Computed properties of MgZn2Cd3S2Se4 (Cm)

MgZn2Cd3S2Se4 was built from MgZn5S2Se4 (Cm; itself made from ZnSe by substitution) by replacing 60% of the Zn by Cd in an ordered pattern.

We optimised the atoms and lattice with plane-wave HSE06 in VASP, keeping the symmetry. For comparison we relaxed it with r2SCAN (VASP) and the machine-learned potential PET-OMAD-S.

Computing times, on virtual CPUs of a shared Intel Xeon server
Method | k-points | One run
HSE06 (VASP) | 3×2×3 | not given
r2SCAN (VASP) | 7×4×7 | not given
LAK (VASP) | 7×4×7 | not given
TASK (GPAW) | 7×4×7 | 12 min on 8 CPUs
PBE0 (VASP) | 4×2×4 | not given
PET-OMAD-S | n/a | under 1 s on 1 CPU
One run is the wall time to compute the 12-atom cell from scratch, at fixed geometry with those k-points, plus any analysis of its bands, orbitals and charges, which differs between methods. Semilocal runs correct the energies, forces and stresses of HSE06 (VASP) for a coarse k-mesh, and a single run's time leaves them out.

The formation energy's elemental references include the S8 molecule. The HSE06 k-mesh is coarse, which can put its gap about 0.1 eV off.

Monoclinic, Cm (No. 8), with a = 21.577 Å, b = 4.143 Å, c = 6.790 Å, β = 90.1°
Mg 2a (0.2274, 0, 0.490)
S 2a (0.7784, 0, 0.609), 2a (0.2184, 0, 0.127)
Zn 2a (0.1165, 0, 0.006), 2a (0.8827, 0, 0.506)
Cd 2a (0.5555, 0, 0.506), 2a (0.7723, 0, 0.987), 2a (0.4458, 0, 0.004)
Se 2a (0.1180, 0, 0.642), 2a (0.5631, 0, 0.116), 2a (0.4370, 0, 0.614), 2a (0.8849, 0, 0.143)

Property | HSE06 | r2SCAN | PET-OMAD-S
Band gap (eV) | 2.16 | 1.65 | n/a
Formation energy (eV/atom) | −0.914 | −0.932 | −0.748
Volume per atom (Å³) | 25.29 | 25.08 | 24.60
Bulk modulus (GPa) | n/a | n/a | 56
Harmonic-mean electron mass (m_e) | n/a | 0.147 | n/a
Harmonic-mean hole mass (m_e) | n/a | 0.38 | n/a

In HSE06 the gap is direct; the valence edge is mainly Se p. LDA in the program GPAW disagrees on the band gap, giving 0.86 eV. Local-orbital PBEsol in the program GPAW disagrees on the band gap, giving 1.00 eV.

At 0 K, PET-OMAD-S finds no imaginary vibration in a supercell of 48 atoms.